Relaxed structures: GeBi2Se2Te2

Hydrostatic pressure was applied to GeBi2Se2Te2. The atoms and the lattice relaxed at each pressure.

GeBi2Se2Te2 (R-3m), unstable to distortion according to a learned potential, relaxed in r2SCAN+rVV10 (VASP):
{"group": "R-3m", "cell": {"a": 4.164, "c": 39.477}, "sites": [["Bi", "6c", 0, 0, 0.1351], ["Ge", "3a", 0, 0, 0], ["Se", "6c", 0, 0, 0.4272], ["Te", "6c", 0, 0, 0.2923]]}

GeBi2Se2Te2 (R-3m), unstable to distortion according to a learned potential, relaxed in MS-B86bl (VASP):
{"group": "R-3m", "cell": {"a": 4.152, "c": 39.291}, "sites": [["Bi", "6c", 0, 0, 0.1356], ["Ge", "3a", 0, 0, 0], ["Se", "6c", 0, 0, 0.4259], ["Te", "6c", 0, 0, 0.2922]]}

GeBi2Se2Te2 (R-3m), at 2 GPa, relaxed in r2SCAN (VASP):
{"group": "R-3m", "cell": {"a": 4.107, "c": 39.532}, "sites": [["Bi", "6c", 0, 0, 0.1355], ["Ge", "3a", 0, 0, 0], ["Se", "6c", 0, 0, 0.4266], ["Te", "6c", 0, 0, 0.2925]]}

GeBi2Se2Te2 (R-3m), at 2 GPa, relaxed in PBEsol (VASP):
{"group": "R-3m", "cell": {"a": 4.014, "c": 39.664}, "sites": [["Bi", "6c", 0, 0, 0.136], ["Ge", "3a", 0, 0, 0], ["Se", "6c", 0, 0, 0.4252], ["Te", "6c", 0, 0, 0.2921]]}

GeBi2Se2Te2 (R-3m), at 2 GPa, relaxed in r2SCAN+rVV10 (VASP):
{"group": "R-3m", "cell": {"a": 4.049, "c": 39.926}, "sites": [["Bi", "6c", 0, 0, 0.136], ["Ge", "3a", 0, 0, 0], ["Se", "6c", 0, 0, 0.4261], ["Te", "6c", 0, 0, 0.2925]]}

GeBi2Se2Te2 (R-3m), at 2 GPa, relaxed in MS-B86bl (VASP):
{"group": "R-3m", "cell": {"a": 4.061, "c": 39.426}, "sites": [["Bi", "6c", 0, 0, 0.1363], ["Ge", "3a", 0, 0, 0], ["Se", "6c", 0, 0, 0.4252], ["Te", "6c", 0, 0, 0.2922]]}

GeBi2Se2Te2 (R-3m), at 2 GPa, relaxed in LDA (CP2K):
{"group": "R-3m", "cell": {"a": 4.049, "c": 38.802}, "sites": [["Bi", "6c", 0, 0, 0.1363], ["Ge", "3a", 0, 0, 0], ["Se", "6c", 0, 0, 0.4258], ["Te", "6c", 0, 0, 0.2918]]}

GeBi2Se2Te2 (R-3m), at 4 GPa, relaxed in r2SCAN (VASP):
{"group": "R-3m", "cell": {"a": 4.009, "c": 39.909}, "sites": [["Bi", "6c", 0, 0, 0.1362], ["Ge", "3a", 0, 0, 0], ["Se", "6c", 0, 0, 0.4259], ["Te", "6c", 0, 0, 0.2926]]}

GeBi2Se2Te2 (R-3m), at 4 GPa, relaxed in PBEsol (VASP):
{"group": "R-3m", "cell": {"a": 3.948, "c": 39.729}, "sites": [["Bi", "6c", 0, 0, 0.1364], ["Ge", "3a", 0, 0, 0], ["Se", "6c", 0, 0, 0.425], ["Te", "6c", 0, 0, 0.2921]]}

GeBi2Se2Te2 (R-3m), at 4 GPa, relaxed in r2SCAN+rVV10 (VASP):
{"group": "R-3m", "cell": {"a": 3.983, "c": 39.934}, "sites": [["Bi", "6c", 0, 0, 0.1365], ["Ge", "3a", 0, 0, 0], ["Se", "6c", 0, 0, 0.4257], ["Te", "6c", 0, 0, 0.2925]]}

GeBi2Se2Te2 (R-3m), at 4 GPa, relaxed in MS-B86bl (VASP):
{"group": "R-3m", "cell": {"a": 3.992, "c": 39.482}, "sites": [["Bi", "6c", 0, 0, 0.1368], ["Ge", "3a", 0, 0, 0], ["Se", "6c", 0, 0, 0.4248], ["Te", "6c", 0, 0, 0.2921]]}

GeBi2Se2Te2 (R-3m), at 4 GPa, relaxed in LDA (CP2K):
{"group": "R-3m", "cell": {"a": 3.98, "c": 38.94}, "sites": [["Bi", "6c", 0, 0, 0.1366], ["Ge", "3a", 0, 0, 0], ["Se", "6c", 0, 0, 0.4255], ["Te", "6c", 0, 0, 0.2919]]}

GeBi2Se2Te2 (R-3m), at 6 GPa, relaxed in r2SCAN (VASP):
{"group": "R-3m", "cell": {"a": 3.957, "c": 39.801}, "sites": [["Bi", "6c", 0, 0, 0.1366], ["Ge", "3a", 0, 0, 0], ["Se", "6c", 0, 0, 0.4256], ["Te", "6c", 0, 0, 0.2925]]}

GeBi2Se2Te2 (R-3m), at 6 GPa, relaxed in PBEsol (VASP):
{"group": "R-3m", "cell": {"a": 3.898, "c": 39.686}, "sites": [["Bi", "6c", 0, 0, 0.1367], ["Ge", "3a", 0, 0, 0], ["Se", "6c", 0, 0, 0.4248], ["Te", "6c", 0, 0, 0.292]]}

GeBi2Se2Te2 (R-3m), at 6 GPa, relaxed in r2SCAN+rVV10 (VASP):
{"group": "R-3m", "cell": {"a": 3.936, "c": 39.8}, "sites": [["Bi", "6c", 0, 0, 0.1367], ["Ge", "3a", 0, 0, 0], ["Se", "6c", 0, 0, 0.4255], ["Te", "6c", 0, 0, 0.2924]]}

GeBi2Se2Te2 (R-3m), at 6 GPa, relaxed in MS-B86bl (VASP):
{"group": "R-3m", "cell": {"a": 3.931, "c": 39.554}, "sites": [["Bi", "6c", 0, 0, 0.137], ["Ge", "3a", 0, 0, 0], ["Se", "6c", 0, 0, 0.4246], ["Te", "6c", 0, 0, 0.2921]]}

GeBi2Se2Te2 (R-3m), at 6 GPa, relaxed in LDA (CP2K):
{"group": "R-3m", "cell": {"a": 3.927, "c": 38.959}, "sites": [["Bi", "6c", 0, 0, 0.1369], ["Ge", "3a", 0, 0, 0], ["Se", "6c", 0, 0, 0.4252], ["Te", "6c", 0, 0, 0.2919]]}
